Relaxed structures: Ba3SrNb2O9

In Ba3SrNb2O9, one Nb atom in 4 was replaced by As, Se or Lu. All runs used one cell of 30 atoms, in which the atoms and the lattice relaxed.

Ba3SrNb2O9 (P-3m1), relaxed in HISS:
{"group": "P-3m1", "cell": {"a": 5.917, "c": 7.613}, "sites": [["Ba", "1a", 0, 0, 0], ["Ba", "2d", "1/3", "2/3", 0.2965], ["Nb", "2d", "1/3", "2/3", 0.8326], ["O", "3e", 0, 0.5, 0], ["O", "6i", 0.1777, 0.3553, 0.7035], ["Sr", "1b", 0, 0, 0.5]]}

As substituting for Nb in Ba3SrNb2O9 (P-3m1), 1 in 4, relaxed in HSE06:
30
Lattice="5.8868 0 0 -2.9434 5.0981 0 0 0 15.0958" pbc="T T T"
O 2.943 0.007 0.048
O 1.478 2.546 0.048
O 4.409 2.546 0.048
Ba 0 0 0.07
Nb 2.943 1.699 1.331
O 1.564 0.903 2.334
O 4.323 0.903 2.334
O 2.943 3.292 2.334
Ba 0 3.399 2.427
Sr 0 0 3.894
Ba 2.943 1.699 5.19
O 0 1.896 5.31
O -1.301 4.15 5.31
O 1.301 4.15 5.31
As 0 3.399 6.258
Ba 0 0 7.438
O -1.387 2.598 7.446
O 1.387 2.598 7.446
O 0 5 7.446
Nb 2.943 1.699 8.724
O 1.57 0.906 9.696
O 4.317 0.906 9.696
O 2.943 3.286 9.696
Ba 0 3.399 9.659
Sr 0 0 11.307
Ba 2.943 1.699 12.939
O 0 1.799 12.877
O -1.386 4.199 12.877
O 1.386 4.199 12.877
Nb 0 3.399 13.872

As substituting for Nb in Ba3SrNb2O9 (P-3m1), 1 in 4, relaxed in PBEsol:
30
Lattice="5.8619 0 0 -2.931 5.0766 0 0 0 15.0578" pbc="T T T"
Ba 0 0 0.069
O 2.931 0.006 0.051
O 1.471 2.535 0.051
O 4.391 2.535 0.051
Nb 2.931 1.692 1.325
O 1.543 0.891 2.334
O 4.318 0.891 2.334
O 2.931 3.294 2.334
Ba 0 3.384 2.419
Sr 0 0 3.885
Ba 2.931 1.692 5.162
O 0 1.873 5.285
O -1.309 4.14 5.285
O 1.309 4.14 5.285
As 0 3.384 6.238
Ba 0 0 7.435
O -1.393 2.58 7.431
O 1.393 2.58 7.431
O 0 4.993 7.431
Nb 2.931 1.692 8.687
Ba 0 3.384 9.646
O 1.549 0.895 9.676
O 4.312 0.895 9.676
O 2.931 3.287 9.676
Sr 0 0 11.274
O 0 1.773 12.845
O -1.396 4.19 12.845
O 1.396 4.19 12.845
Ba 2.931 1.692 12.904
Nb 0 3.384 13.841

As substituting for Nb in Ba3SrNb2O9 (P-3m1), 1 in 4, relaxed in r2SCAN:
30
Lattice="5.9101 0 0 -2.9551 5.1183 0 0 0 15.0318" pbc="T T T"
O 2.955 0.007 0.043
O 1.484 2.555 0.043
O 4.426 2.555 0.043
Ba 0 0 0.066
Nb 2.955 1.706 1.315
O 1.57 0.907 2.338
O 4.34 0.907 2.338
O 2.955 3.305 2.338
Ba 0 3.412 2.465
Sr 0 0 3.881
Ba 2.955 1.706 5.125
O 0 1.907 5.276
O -1.304 4.165 5.276
O 1.304 4.165 5.276
As 0 3.412 6.234
Ba 0 0 7.421
O -1.395 2.607 7.421
O 1.395 2.607 7.421
O 0 5.023 7.421
Nb 2.955 1.706 8.678
O 1.577 0.911 9.674
O 4.333 0.911 9.674
O 2.955 3.297 9.674
Ba 0 3.412 9.682
Sr 0 0 11.254
Ba 2.955 1.706 12.818
O 0 1.806 12.801
O -1.391 4.215 12.801
O 1.391 4.215 12.801
Nb 0 3.412 13.815

As substituting for Nb in Ba3SrNb2O9 (P-3m1), 1 in 4, relaxed in r2SCAN+rVV10:
30
Lattice="5.8922 0 0 -2.9461 5.1028 0 0 0 14.921" pbc="T T T"
O 2.946 0.007 0.038
O 1.479 2.548 0.038
O 4.413 2.548 0.038
Ba 0 0 0.062
Nb 2.946 1.701 1.297
O 1.565 0.903 2.327
O 4.327 0.903 2.327
O 2.946 3.296 2.327
Ba 0 3.402 2.476
Sr 0 0 3.857
Ba 2.946 1.701 5.06
O 0 1.901 5.234
O -1.299 4.152 5.234
O 1.3 4.152 5.234
As 0 3.402 6.198
Ba 0 0 7.373
O -1.39 2.6 7.371
O 1.39 2.6 7.371
O 0 5.007 7.371
Nb 2.946 1.701 8.607
O 1.574 0.909 9.615
O 4.318 0.909 9.615
O 2.946 3.286 9.615
Ba 0 3.402 9.66
Sr 0 0 11.167
Ba 2.946 1.701 12.675
O 0 1.802 12.691
O -1.386 4.202 12.691
O 1.386 4.202 12.691
Nb 0 3.402 13.714

As substituting for Nb in Ba3SrNb2O9 (P-3m1), 1 in 4, relaxed in HISS:
30
Lattice="5.8648 0 0 -2.9324 5.079 0 0 0 14.969" pbc="T T T"
O 2.932 0.008 0.045
O 1.473 2.536 0.045
O 4.392 2.536 0.045
Ba 0 0 0.07
Nb 2.932 1.693 1.312
O 1.563 0.903 2.322
O 4.302 0.903 2.322
O 2.932 3.274 2.322
Ba 0 3.386 2.464
Sr 0 0 3.866
Ba 2.932 1.693 5.108
O 0 1.899 5.266
O -1.288 4.129 5.266
O 1.288 4.129 5.266
As 0 3.386 6.218
Ba 0 0 7.377
O -1.375 2.592 7.382
O 1.375 2.592 7.382
O 0 4.974 7.382
Nb 2.932 1.693 8.639
O 1.568 0.906 9.615
O 4.296 0.906 9.615
O 2.932 3.268 9.615
Ba 0 3.386 9.626
Sr 0 0 11.208
Ba 2.932 1.693 12.777
O 0 1.798 12.759
O -1.376 4.18 12.759
O 1.376 4.18 12.759
Nb 0 3.386 13.762

Se substituting for Nb in Ba3SrNb2O9 (P-3m1), 1 in 4, spin-polarized, relaxed in HSE06:
30
Lattice="5.94 0 0 -2.97 5.1442 0 0 0 15.2525" pbc="T T T"
Ba 0 0 0.038
O 2.97 0.007 0.057
O 1.491 2.569 0.057
O 4.449 2.569 0.057
Nb 2.97 1.715 1.336
O 1.579 0.912 2.328
O 4.361 0.912 2.328
O 2.97 3.321 2.328
Ba 0 3.429 2.278
Sr 0 0 3.846
O 0 1.939 5.304
O -1.291 4.175 5.304
O 1.291 4.175 5.304
Ba 2.97 1.715 5.416
Se 0 3.429 6.193
O 2.97 0.081 7.562
O 1.555 2.532 7.562
O 4.385 2.532 7.562
Ba 0 0 7.665
Nb 2.97 1.715 8.88
Ba 0 3.429 9.643
O 1.566 0.904 9.853
O 4.374 0.904 9.853
O 2.97 3.336 9.853
Sr 0 0 11.446
O 0 1.814 13.049
O -1.399 4.237 13.049
O 1.399 4.237 13.049
Ba 2.97 1.715 13.081
Nb 0 3.429 14

Se substituting for Nb in Ba3SrNb2O9 (P-3m1), 1 in 4, spin-polarized, relaxed in PBEsol:
30
Lattice="5.9062 0 0 -2.9531 5.1149 0 0 0 15.2188" pbc="T T T"
Ba 0 0 0.045
O 2.953 0.005 0.057
O 1.481 2.555 0.057
O 4.425 2.555 0.057
Nb 2.953 1.705 1.331
O 1.554 0.897 2.324
O 4.352 0.897 2.324
O 2.953 3.32 2.324
Ba 0 3.41 2.295
Sr 0 0 3.848
O 0 1.902 5.279
O -1.306 4.164 5.279
O 1.306 4.164 5.279
Ba 2.953 1.705 5.379
Se 0 3.41 6.197
O 2.953 0.074 7.544
O 1.541 2.52 7.544
O 4.366 2.52 7.544
Ba 0 0 7.633
Nb 2.953 1.705 8.851
Ba 0 3.41 9.642
O 1.541 0.89 9.828
O 4.365 0.89 9.828
O 2.953 3.335 9.828
Sr 0 0 11.425
O 0 1.785 13.02
O -1.408 4.223 13.02
O 1.408 4.223 13.02
Ba 2.953 1.705 13.066
Nb 0 3.41 13.979

Se substituting for Nb in Ba3SrNb2O9 (P-3m1), 1 in 4, spin-polarized, relaxed in r2SCAN:
30
Lattice="5.9644 0 0 -2.9822 5.1653 0 0 0 15.1632" pbc="T T T"
Ba 0 0 0.041
O 2.982 0.006 0.056
O 1.496 2.58 0.056
O 4.468 2.58 0.056
Nb 2.982 1.722 1.319
O 1.587 0.916 2.335
O 4.377 0.916 2.335
O 2.982 3.332 2.335
Ba 0 3.444 2.324
Sr 0 0 3.832
Ba 2.982 1.722 5.315
O 0 1.945 5.251
O -1.297 4.193 5.251
O 1.297 4.193 5.251
Se 0 3.444 6.159
O 2.982 0.085 7.521
O 1.564 2.54 7.521
O 4.4 2.54 7.521
Ba 0 0 7.614
Nb 2.982 1.722 8.821
Ba 0 3.444 9.654
O 1.574 0.909 9.818
O 4.39 0.909 9.818
O 2.982 3.348 9.818
Sr 0 0 11.383
Ba 2.982 1.722 12.932
O 0 1.822 12.955
O -1.405 4.255 12.955
O 1.405 4.255 12.955
Nb 0 3.444 13.923

Se substituting for Nb in Ba3SrNb2O9 (P-3m1), 1 in 4, spin-polarized, relaxed in r2SCAN+rVV10:
30
Lattice="5.946 0 0 -2.973 5.1494 0 0 0 15.013" pbc="T T T"
Ba 0 0 0.043
O 2.973 0.005 0.055
O 1.491 2.572 0.055
O 4.455 2.572 0.055
Nb 2.973 1.716 1.3
O 1.584 0.914 2.328
O 4.362 0.914 2.328
O 2.973 3.321 2.328
Ba 0 3.433 2.346
Sr 0 0 3.808
Ba 2.973 1.716 5.206
O 0 1.94 5.195
O -1.293 4.18 5.195
O 1.293 4.18 5.195
Se 0 3.433 6.116
O 2.973 0.076 7.441
O 1.553 2.536 7.441
O 4.393 2.536 7.441
Ba 0 0 7.532
Nb 2.973 1.716 8.72
Ba 0 3.433 9.614
O 1.573 0.908 9.732
O 4.373 0.908 9.732
O 2.973 3.333 9.732
Sr 0 0 11.267
Ba 2.973 1.716 12.746
O 0 1.817 12.811
O -1.4 4.241 12.811
O 1.4 4.241 12.811
Nb 0 3.433 13.788

Se substituting for Nb in Ba3SrNb2O9 (P-3m1), 1 in 4, spin-polarized, relaxed in HISS:
30
Lattice="5.9199 0 0 -2.96 5.1268 0 0 0 15.0864" pbc="T T T"
Ba 0 0 0.042
O 2.96 0.006 0.062
O 1.486 2.56 0.062
O 4.434 2.56 0.062
Nb 2.96 1.709 1.317
O 1.581 0.913 2.323
O 4.339 0.913 2.323
O 2.96 3.302 2.323
Ba 0 3.418 2.314
Sr 0 0 3.819
O 0 1.945 5.246
O -1.275 4.154 5.246
O 1.275 4.154 5.246
Ba 2.96 1.709 5.292
Se 0 3.418 6.135
O 2.96 0.076 7.466
O 1.546 2.525 7.466
O 4.374 2.525 7.466
Ba 0 0 7.574
Nb 2.96 1.709 8.761
Ba 0 3.418 9.582
O 1.567 0.904 9.747
O 4.353 0.904 9.747
O 2.96 3.318 9.747
Sr 0 0 11.319
Ba 2.96 1.709 12.872
O 0 1.813 12.901
O -1.39 4.22 12.901
O 1.39 4.22 12.901
Nb 0 3.418 13.858

Lu substituting for Nb in Ba3SrNb2O9 (P-3m1), 1 in 4, spin-polarized, relaxed in HSE06:
30
Lattice="5.9576 0 0 -2.9788 5.1594 0 0 0 15.7495" pbc="T T T"
Nb 2.979 1.72 1.237
O 1.573 0.908 2.171
O 4.385 0.908 2.171
O 2.979 3.343 2.171
Ba 0 3.44 2.202
Sr 0 0 3.766
O 0 1.88 5.302
O -1.351 4.22 5.302
O 1.351 4.22 5.302
Ba 2.979 1.72 5.71
Lu 0 3.44 6.866
O 2.979 0.103 8.008
O 1.579 2.528 8.008
O 4.379 2.528 8.008
Ba 0 0 8.231
Nb 2.979 1.72 9.298
O 1.567 0.905 10.297
O 4.39 0.905 10.297
O 2.979 3.35 10.297
Ba 0 3.44 10.444
Sr 0 0 11.893
O 0 1.847 13.392
O -1.379 4.236 13.392
O 1.379 4.236 13.392
Ba 2.979 1.72 13.48
Nb 0 3.44 14.411
Ba 0 0 15.691
O -1.488 2.581 15.667
O 1.488 2.581 15.667
O 0 5.158 15.667

Lu substituting for Nb in Ba3SrNb2O9 (P-3m1), 1 in 4, spin-polarized, relaxed in PBEsol:
30
Lattice="5.914 0 0 -2.957 5.1217 0 0 0 15.7444" pbc="T T T"
Nb 2.957 1.707 1.244
Ba 0 3.414 2.119
O 1.543 0.891 2.184
O 4.371 0.891 2.184
O 2.957 3.34 2.184
Sr 0 0 3.808
O 0 1.694 5.508
O -1.49 4.275 5.508
O 1.49 4.275 5.508
Ba 2.957 1.707 5.749
Lu 0 3.414 6.728
Ba 0 0 7.978
O 2.957 0.068 7.998
O 1.538 2.527 7.998
O 4.376 2.527 7.998
Nb 2.957 1.707 9.286
Ba 0 3.414 10.226
O 1.545 0.892 10.267
O 4.369 0.892 10.267
O 2.957 3.338 10.267
Sr 0 0 11.842
O 0 1.796 13.409
O -1.401 4.224 13.409
O 1.401 4.224 13.409
Ba 2.957 1.707 13.483
Nb 0 3.414 14.384
Ba 0 0 15.683
O -1.477 2.562 15.675
O 1.477 2.562 15.675
O 0 5.12 15.675

Lu substituting for Nb in Ba3SrNb2O9 (P-3m1), 1 in 4, spin-polarized, relaxed in r2SCAN:
30
Lattice="5.9881 0 0 -2.994 5.1858 0 0 0 15.4438" pbc="T T T"
Nb 2.994 1.729 1.242
O 1.584 0.914 2.197
O 4.404 0.914 2.197
O 2.994 3.357 2.197
Ba 0 3.457 2.4
Sr 0 0 3.743
O 0 1.938 5.129
O -1.316 4.217 5.129
O 1.316 4.217 5.129
Ba 2.994 1.729 5.476
Lu 0 3.457 6.706
O 2.994 0.105 7.792
O 1.588 2.54 7.792
O 4.4 2.54 7.792
Ba 0 0 8.014
Nb 2.994 1.729 9.085
O 1.58 0.912 10.097
O 4.408 0.912 10.097
O 2.994 3.361 10.097
Ba 0 3.457 10.387
Sr 0 0 11.66
Ba 2.994 1.729 13.146
O 0 1.873 13.102
O -1.372 4.249 13.102
O 1.372 4.249 13.102
Nb 0 3.457 14.179
Ba 0 0 15.414
O 2.994 0.005 15.38
O 1.502 2.59 15.38
O 4.486 2.59 15.38

Lu substituting for Nb in Ba3SrNb2O9 (P-3m1), 1 in 4, spin-polarized, relaxed in r2SCAN+rVV10:
30
Lattice="5.9707 0 0 -2.9853 5.1708 0 0 0 15.3188" pbc="T T T"
Nb 2.985 1.724 1.237
O 1.578 0.911 2.196
O 4.393 0.911 2.196
O 2.985 3.349 2.196
Ba 0 3.447 2.427
Sr 0 0 3.725
O 0 1.942 5.07
O -1.303 4.2 5.07
O 1.303 4.2 5.07
Ba 2.985 1.724 5.391
Lu 0 3.447 6.652
O 2.985 0.107 7.718
O 1.586 2.532 7.718
O 4.385 2.532 7.718
Ba 0 0 7.935
Nb 2.985 1.724 9.007
O 1.575 0.909 10.021
O 4.396 0.909 10.021
O 2.985 3.352 10.021
Ba 0 3.447 10.338
Sr 0 0 11.565
Ba 2.985 1.724 13.008
O 0 1.869 12.99
O -1.367 4.236 12.99
O 1.367 4.236 12.99
Nb 0 3.447 14.078
Ba 0 0 15.293
O 2.985 0.008 15.26
O 1.499 2.581 15.26
O 4.471 2.581 15.26

Lu substituting for Nb in Ba3SrNb2O9 (P-3m1), 1 in 4, spin-polarized, relaxed in HISS:
30
Lattice="5.9423 0 0 -2.9712 5.1462 0 0 0 15.6149" pbc="T T T"
Nb 2.971 1.715 1.214
O 1.574 0.909 2.154
O 4.368 0.909 2.154
O 2.971 3.328 2.154
Ba 0 3.431 2.239
Sr 0 0 3.725
O 0 1.886 5.242
O -1.337 4.203 5.242
O 1.337 4.203 5.242
Ba 2.971 1.715 5.625
Lu 0 3.431 6.824
O 2.971 0.109 7.94
O 1.58 2.518 7.94
O 4.362 2.518 7.94
Ba 0 0 8.167
Nb 2.971 1.715 9.216
O 1.57 0.907 10.225
O 4.372 0.907 10.225
O 2.971 3.333 10.225
Ba 0 3.431 10.438
Sr 0 0 11.792
Ba 2.971 1.715 13.301
O 0 1.853 13.265
O -1.367 4.22 13.265
O 1.367 4.22 13.265
Nb 0 3.431 14.298
O -1.485 2.574 15.528
O 1.485 2.574 15.528
O 0 5.145 15.528
Ba 0 0 15.551
